Relaxed structures: Mg3ZnGe2O8

In Mg3ZnGe2O8, every Ge atom was replaced by Si, Ti or Sn. Each began in the structure of Mg3ZnGe2O8, and the atoms and the lattice relaxed within its symmetry.

Mg3ZnTi2O8 (R-3m), relaxed in PBEsol:
{"group": "R-3m", "cell": {"a": 5.951, "c": 14.443}, "sites": [["Mg", "9e", 0, 0.5, 0], ["O", "6c", 0, 0, 0.2522], ["O", "18h", 0.0022, 0.5011, 0.251], ["Ti", "6c", 0, 0, 0.1252], ["Zn", "3b", 0, 0, 0.5]]}

Mg3ZnSi2O8 (R-3m), held on the lattice of Mg3ZnGe2O8, relaxed in r2SCAN:
{"group": "R-3m", "cell": {"a": 5.865, "c": 14.239}, "sites": [["Mg", "9e", 0, 0.5, 0], ["O", "6c", 0, 0, 0.2438], ["O", "18h", 0.0214, 0.5107, 0.7518], ["Si", "6c", 0, 0, 0.1256], ["Zn", "3b", 0, 0, 0.5]]}

Mg3ZnSi2O8 (R-3m), held on the lattice of Mg3ZnGe2O8, relaxed in PBEsol:
{"group": "R-3m", "cell": {"a": 5.877, "c": 14.257}, "sites": [["Mg", "9e", 0, 0.5, 0], ["O", "6c", 0, 0, 0.2442], ["O", "18h", 0.0207, 0.5103, 0.7518], ["Si", "6c", 0, 0, 0.1258], ["Zn", "3b", 0, 0, 0.5]]}
